Mg4CdZnO6 (P2/m)

The starting structure is that of Mg2ZnO3 (P-3m1), with 1/2 of the Zn replaced by Cd in one ordered arrangement.

We optimised the atoms and lattice with plane-wave LDA in Quantum ESPRESSO, keeping the symmetry. We then ran the hybrid HSE06@PBE (GPAW) on the result. For comparison we relaxed it with the machine-learned potential PET-OMat-S.

Computing times, on virtual CPUs of a shared server
Method | k-points | One run
LDA (Quantum ESPRESSO) | 5×8×3 | 3.2 min on 2 CPUs
mBJ (VASP) | 5×8×3 | not given
HSE06@PBE (GPAW) | 3×5×2 | not given
PET-OMat-S | n/a | under 1 s on 1 CPU
One run is the wall time to compute the 12-atom cell from scratch, at fixed geometry with those k-points, plus any analysis of its bands, orbitals and charges, which differs between methods.

The crystal is monoclinic (P2/m). Its primitive cell in JSON:
{"lattice_angstrom": [[5.2255, 0.0, 0.0043], [0.0, 3.0069, 0.0], [0.0061, 0.0, 7.4179]], "species": ["O", "O", "O", "O", "O", "O", "Mg", "Mg", "Mg", "Mg", "Zn", "Cd"], "fractional": [[0.3222, 0.0, 0.1893], [0.1529, 0.5, 0.8223], [0.0, 0.0, 0.5], [0.8471, 0.5, 0.1777], [0.6778, 0.0, 0.8107], [0.5, 0.5, 0.5], [0.3316, 0.0, 0.661], [0.1656, 0.5, 0.3395], [0.8344, 0.5, 0.6605], [0.6684, 0.0, 0.339], [0.0, 0.0, 0.0], [0.5, 0.5, 0.0]]}

Property | Method and value
Band gap (eV) | LDA gives 2.63, HSE06@PBE gives 4.32
Formation energy (eV/atom) | LDA gives −2.478
Volume per atom (Å³) | LDA gives 9.71, PET-OMat-S gives 10.44
Bulk modulus (GPa) | PET-OMat-S gives 146
Harmonic-mean electron mass (m_e) | LDA gives 0.312

In LDA the gap is indirect; the valence edge is mainly O p.

At 0 K, PET-OMat-S finds no imaginary vibration in a supercell of 48 atoms.